Relaxed structures: Mg2LaAg

In Mg2LaAg, every La atom was replaced by Y or Lu. Each began in the structure of Mg2LaAg, and the atoms and the lattice relaxed within its symmetry.

Mg2LaAg (F-43m), relaxed in optB86b-vdW (VASP):
{"group": "F-43m", "cell": {"a": 7.277}, "sites": [["Ag", "4d", 0.25, 0.25, 0.75], ["La", "4a", 0, 0, 0], ["Mg", "4b", 0, 0, 0.5], ["Mg", "4c", 0.25, 0.25, 0.25]]}

Mg2LaAg (F-43m), relaxed in optPBE-vdW (VASP):
{"group": "F-43m", "cell": {"a": 7.358}, "sites": [["Ag", "4d", 0.25, 0.25, 0.75], ["La", "4a", 0, 0, 0], ["Mg", "4b", 0, 0, 0.5], ["Mg", "4c", 0.25, 0.25, 0.25]]}

Mg2LaAg (F-43m), relaxed in MS2 (GPAW):
{"group": "F-43m", "cell": {"a": 7.277}, "sites": [["Ag", "4d", 0.25, 0.25, 0.75], ["La", "4a", 0, 0, 0], ["Mg", "4b", 0, 0, 0.5], ["Mg", "4c", 0.25, 0.25, 0.25]]}

Mg2LaAg (F-43m), relaxed in rev-vdW-DF2 (CP2K):
{"group": "F-43m", "cell": {"a": 7.369}, "sites": [["Ag", "4d", 0.25, 0.25, 0.75], ["La", "4a", 0, 0, 0], ["Mg", "4b", 0, 0, 0.5], ["Mg", "4c", 0.25, 0.25, 0.25]]}

Mg2YAg (F-43m), relaxed in optB86b-vdW (VASP):
{"group": "F-43m", "cell": {"a": 7.051}, "sites": [["Ag", "4d", 0.25, 0.25, 0.75], ["Mg", "4b", 0, 0, 0.5], ["Mg", "4c", 0.25, 0.25, 0.25], ["Y", "4a", 0, 0, 0]]}

Mg2YAg (F-43m), relaxed in optPBE-vdW (VASP):
{"group": "F-43m", "cell": {"a": 7.117}, "sites": [["Ag", "4d", 0.25, 0.25, 0.75], ["Mg", "4b", 0, 0, 0.5], ["Mg", "4c", 0.25, 0.25, 0.25], ["Y", "4a", 0, 0, 0]]}

Mg2YAg (F-43m), relaxed in rev-vdW-DF2 (CP2K):
{"group": "F-43m", "cell": {"a": 7.112}, "sites": [["Ag", "4d", 0.25, 0.25, 0.75], ["Mg", "4b", 0, 0, 0.5], ["Mg", "4c", 0.25, 0.25, 0.25], ["Y", "4a", 0, 0, 0]]}

Mg2LuAg (F-43m), relaxed in optB86b-vdW (VASP):
{"group": "F-43m", "cell": {"a": 6.96}, "sites": [["Ag", "4d", 0.25, 0.25, 0.75], ["Lu", "4a", 0, 0, 0], ["Mg", "4b", 0, 0, 0.5], ["Mg", "4c", 0.25, 0.25, 0.25]]}

Mg2LuAg (F-43m), relaxed in optPBE-vdW (VASP):
{"group": "F-43m", "cell": {"a": 7.031}, "sites": [["Ag", "4d", 0.25, 0.25, 0.75], ["Lu", "4a", 0, 0, 0], ["Mg", "4b", 0, 0, 0.5], ["Mg", "4c", 0.25, 0.25, 0.25]]}

Mg2LuAg (F-43m), relaxed in MS2 (GPAW):
{"group": "F-43m", "cell": {"a": 6.947}, "sites": [["Ag", "4d", 0.25, 0.25, 0.75], ["Lu", "4a", 0, 0, 0], ["Mg", "4b", 0, 0, 0.5], ["Mg", "4c", 0.25, 0.25, 0.25]]}

Mg2LuAg (F-43m), relaxed in HSE06 (our DFT code):
{"group": "F-43m", "cell": {"a": 7.044}, "sites": [["Ag", "4d", 0.25, 0.25, 0.75], ["Lu", "4a", 0, 0, 0], ["Mg", "4b", 0, 0, 0.5], ["Mg", "4c", 0.25, 0.25, 0.25]]}

Mg2LuAg (F-43m), relaxed in rev-vdW-DF2 (CP2K):
{"group": "F-43m", "cell": {"a": 7.015}, "sites": [["Ag", "4d", 0.25, 0.25, 0.75], ["Lu", "4a", 0, 0, 0], ["Mg", "4b", 0, 0, 0.5], ["Mg", "4c", 0.25, 0.25, 0.25]]}

Mg2LuAg (F-43m), held on the lattice of Mg2LaAg, relaxed in r2SCAN (our DFT code):
{"group": "F-43m", "cell": {"a": 7.323}, "sites": [["Ag", "4d", 0.25, 0.25, 0.75], ["Lu", "4a", 0, 0, 0], ["Mg", "4b", 0, 0, 0.5], ["Mg", "4c", 0.25, 0.25, 0.25]]}

Mg2LuAg (F-43m), held on the lattice of Mg2LaAg, relaxed in optB86b-vdW (VASP):
{"group": "F-43m", "cell": {"a": 7.277}, "sites": [["Ag", "4d", 0.25, 0.25, 0.75], ["Lu", "4a", 0, 0, 0], ["Mg", "4b", 0, 0, 0.5], ["Mg", "4c", 0.25, 0.25, 0.25]]}

Mg2LuAg (F-43m), held on the lattice of Mg2LaAg, relaxed in optPBE-vdW (VASP):
{"group": "F-43m", "cell": {"a": 7.358}, "sites": [["Ag", "4d", 0.25, 0.25, 0.75], ["Lu", "4a", 0, 0, 0], ["Mg", "4b", 0, 0, 0.5], ["Mg", "4c", 0.25, 0.25, 0.25]]}

Mg2LuAg (F-43m), held on the lattice of Mg2LaAg, relaxed in MS2 (GPAW):
{"group": "F-43m", "cell": {"a": 7.277}, "sites": [["Ag", "4d", 0.25, 0.25, 0.75], ["Lu", "4a", 0, 0, 0], ["Mg", "4b", 0, 0, 0.5], ["Mg", "4c", 0.25, 0.25, 0.25]]}

Mg2LuAg (F-43m), held on the lattice of Mg2LaAg, relaxed in HSE06 (our DFT code):
{"group": "F-43m", "cell": {"a": 7.342}, "sites": [["Ag", "4d", 0.25, 0.25, 0.75], ["Lu", "4a", 0, 0, 0], ["Mg", "4b", 0, 0, 0.5], ["Mg", "4c", 0.25, 0.25, 0.25]]}

Mg2LuAg (F-43m), held on the lattice of Mg2LaAg, relaxed in rev-vdW-DF2 (CP2K):
{"group": "F-43m", "cell": {"a": 7.369}, "sites": [["Ag", "4d", 0.25, 0.25, 0.75], ["Lu", "4a", 0, 0, 0], ["Mg", "4b", 0, 0, 0.5], ["Mg", "4c", 0.25, 0.25, 0.25]]}
